Relaxed structures: HfSnS2

In HfSnS2, every Sn atom was replaced by Ge or Pt. Each began in the structure of HfSnS2, and the atoms and the lattice relaxed within its symmetry.

HfSnS2 (R-3m), relaxed in LDA (VASP):
{"group": "R-3m", "cell": {"a": 3.442, "c": 25.831}, "sites": [["Hf", "3a", 0, 0, 0], ["S", "6c", 0, 0, 0.3925], ["Sn", "3b", 0, 0, 0.5]]}

HfSnS2 (R-3m), relaxed in SOGGA (VASP):
{"group": "R-3m", "cell": {"a": 3.447, "c": 25.947}, "sites": [["Hf", "3a", 0, 0, 0], ["S", "6c", 0, 0, 0.3926], ["Sn", "3b", 0, 0, 0.5]]}

HfSnS2 (R-3m), relaxed in r2SCAN+SOC (our DFT code):
{"group": "R-3m", "cell": {"a": 3.538, "c": 26.318}, "sites": [["Hf", "3a", 0, 0, 0], ["S", "6c", 0, 0, 0.3907], ["Sn", "3b", 0, 0, 0.5]]}

HfSnS2 (R-3m), relaxed in HSE06 (our DFT code):
{"group": "R-3m", "cell": {"a": 3.526, "c": 26.385}, "sites": [["Hf", "3a", 0, 0, 0], ["S", "6c", 0, 0, 0.391], ["Sn", "3b", 0, 0, 0.5]]}

HfSnS2 (R-3m), relaxed in HISS (our DFT code):
{"group": "R-3m", "cell": {"a": 3.53, "c": 26.334}, "sites": [["Hf", "3a", 0, 0, 0], ["S", "6c", 0, 0, 0.3906], ["Sn", "3b", 0, 0, 0.5]]}

HfSnS2 (R-3m), relaxed in rev-vdW-DF2 (CP2K):
{"group": "R-3m", "cell": {"a": 3.535, "c": 26.631}, "sites": [["Hf", "3a", 0, 0, 0], ["S", "6c", 0, 0, 0.3903], ["Sn", "3b", 0, 0, 0.5]]}

HfGeS2 (R-3m), unstable to distortion according to a learned potential, relaxed in PBEsol (our DFT code):
{"group": "R-3m", "cell": {"a": 3.426, "c": 25.03}, "sites": [["Ge", "3b", 0, 0, 0.5], ["Hf", "3a", 0, 0, 0], ["S", "6c", 0, 0, 0.3954]]}

HfGeS2 (R-3m), unstable to distortion according to a learned potential, relaxed in LDA (VASP):
{"group": "R-3m", "cell": {"a": 3.394, "c": 24.838}, "sites": [["Ge", "3b", 0, 0, 0.5], ["Hf", "3a", 0, 0, 0], ["S", "6c", 0, 0, 0.3957]]}

HfGeS2 (R-3m), unstable to distortion according to a learned potential, relaxed in SOGGA (VASP):
{"group": "R-3m", "cell": {"a": 3.396, "c": 24.93}, "sites": [["Ge", "3b", 0, 0, 0.5], ["Hf", "3a", 0, 0, 0], ["S", "6c", 0, 0, 0.3959]]}

HfGeS2 (R-3m), unstable to distortion according to a learned potential, relaxed in r2SCAN+SOC (our DFT code):
{"group": "R-3m", "cell": {"a": 3.491, "c": 25.225}, "sites": [["Ge", "3b", 0, 0, 0.5], ["Hf", "3a", 0, 0, 0], ["S", "6c", 0, 0, 0.3939]]}

HfGeS2 (R-3m), unstable to distortion according to a learned potential, relaxed in HSE06 (our DFT code):
{"group": "R-3m", "cell": {"a": 3.484, "c": 25.307}, "sites": [["Ge", "3b", 0, 0, 0.5], ["Hf", "3a", 0, 0, 0], ["S", "6c", 0, 0, 0.3941]]}

HfGeS2 (R-3m), unstable to distortion according to a learned potential, relaxed in HISS (our DFT code):
{"group": "R-3m", "cell": {"a": 3.49, "c": 25.286}, "sites": [["Ge", "3b", 0, 0, 0.5], ["Hf", "3a", 0, 0, 0], ["S", "6c", 0, 0, 0.3935]]}

HfGeS2 (R-3m), unstable to distortion according to a learned potential, relaxed in rev-vdW-DF2 (CP2K):
{"group": "R-3m", "cell": {"a": 3.479, "c": 25.453}, "sites": [["Ge", "3b", 0, 0, 0.5], ["Hf", "3a", 0, 0, 0], ["S", "6c", 0, 0, 0.3938]]}

HfPtS2 (R-3m), unstable to distortion according to a learned potential, relaxed in r2SCAN (our DFT code):
{"group": "R-3m", "cell": {"a": 3.526, "c": 22.541}, "sites": [["Hf", "3a", 0, 0, 0], ["Pt", "3b", 0, 0, 0.5], ["S", "6c", 0, 0, 0.4]]}

HfPtS2 (R-3m), unstable to distortion according to a learned potential, relaxed in PBEsol (our DFT code):
{"group": "R-3m", "cell": {"a": 3.396, "c": 22.866}, "sites": [["Hf", "3a", 0, 0, 0], ["Pt", "3b", 0, 0, 0.5], ["S", "6c", 0, 0, 0.4016]]}

HfPtS2 (R-3m), unstable to distortion according to a learned potential, relaxed in LDA (VASP):
{"group": "R-3m", "cell": {"a": 3.347, "c": 22.869}, "sites": [["Hf", "3a", 0, 0, 0], ["Pt", "3b", 0, 0, 0.5], ["S", "6c", 0, 0, 0.4019]]}

HfPtS2 (R-3m), unstable to distortion according to a learned potential, relaxed in SOGGA (VASP):
{"group": "R-3m", "cell": {"a": 3.353, "c": 22.931}, "sites": [["Hf", "3a", 0, 0, 0], ["Pt", "3b", 0, 0, 0.5], ["S", "6c", 0, 0, 0.4021]]}

HfPtS2 (R-3m), unstable to distortion according to a learned potential, relaxed in r2SCAN+SOC (our DFT code):
{"group": "R-3m", "cell": {"a": 3.508, "c": 22.623}, "sites": [["Hf", "3a", 0, 0, 0], ["Pt", "3b", 0, 0, 0.5], ["S", "6c", 0, 0, 0.4002]]}

HfPtS2 (R-3m), unstable to distortion according to a learned potential, relaxed in HSE06 (our DFT code):
{"group": "R-3m", "cell": {"a": 3.573, "c": 22.312}, "sites": [["Hf", "3a", 0, 0, 0], ["Pt", "3b", 0, 0, 0.5], ["S", "6c", 0, 0, 0.3995]]}

HfPtS2 (R-3m), unstable to distortion according to a learned potential, relaxed in HISS (our DFT code):
{"group": "R-3m", "cell": {"a": 3.593, "c": 22.134}, "sites": [["Hf", "3a", 0, 0, 0], ["Pt", "3b", 0, 0, 0.5], ["S", "6c", 0, 0, 0.399]]}

HfPtS2 (R-3m), unstable to distortion according to a learned potential, relaxed in rev-vdW-DF2 (CP2K):
{"group": "R-3m", "cell": {"a": 3.445, "c": 23.044}, "sites": [["Hf", "3a", 0, 0, 0], ["Pt", "3b", 0, 0, 0.5], ["S", "6c", 0, 0, 0.4005]]}

HfGeS2 (R-3m), held on the lattice of HfSnS2, relaxed in r2SCAN (our DFT code):
{"group": "R-3m", "cell": {"a": 3.54, "c": 26.317}, "sites": [["Ge", "3b", 0, 0, 0.5], ["Hf", "3a", 0, 0, 0], ["S", "6c", 0, 0, 0.3914]]}

HfGeS2 (R-3m), held on the lattice of HfSnS2, relaxed in PBEsol (our DFT code):
{"group": "R-3m", "cell": {"a": 3.475, "c": 26.064}, "sites": [["Ge", "3b", 0, 0, 0.5], ["Hf", "3a", 0, 0, 0], ["S", "6c", 0, 0, 0.393]]}

HfGeS2 (R-3m), held on the lattice of HfSnS2, relaxed in LDA (VASP):
{"group": "R-3m", "cell": {"a": 3.442, "c": 25.831}, "sites": [["Ge", "3b", 0, 0, 0.5], ["Hf", "3a", 0, 0, 0], ["S", "6c", 0, 0, 0.3934]]}

HfGeS2 (R-3m), held on the lattice of HfSnS2, relaxed in SOGGA (VASP):
{"group": "R-3m", "cell": {"a": 3.447, "c": 25.947}, "sites": [["Ge", "3b", 0, 0, 0.5], ["Hf", "3a", 0, 0, 0], ["S", "6c", 0, 0, 0.3936]]}

HfGeS2 (R-3m), held on the lattice of HfSnS2, relaxed in r2SCAN+SOC (our DFT code):
{"group": "R-3m", "cell": {"a": 3.538, "c": 26.318}, "sites": [["Ge", "3b", 0, 0, 0.5], ["Hf", "3a", 0, 0, 0], ["S", "6c", 0, 0, 0.3914]]}

HfGeS2 (R-3m), held on the lattice of HfSnS2, relaxed in HSE06 (our DFT code):
{"group": "R-3m", "cell": {"a": 3.526, "c": 26.386}, "sites": [["Ge", "3b", 0, 0, 0.5], ["Hf", "3a", 0, 0, 0], ["S", "6c", 0, 0, 0.3916]]}

HfGeS2 (R-3m), held on the lattice of HfSnS2, relaxed in HISS (our DFT code):
{"group": "R-3m", "cell": {"a": 3.53, "c": 26.333}, "sites": [["Ge", "3b", 0, 0, 0.5], ["Hf", "3a", 0, 0, 0], ["S", "6c", 0, 0, 0.3911]]}

HfGeS2 (R-3m), held on the lattice of HfSnS2, relaxed in rev-vdW-DF2 (CP2K):
{"group": "R-3m", "cell": {"a": 3.535, "c": 26.627}, "sites": [["Ge", "3b", 0, 0, 0.5], ["Hf", "3a", 0, 0, 0], ["S", "6c", 0, 0, 0.391]]}
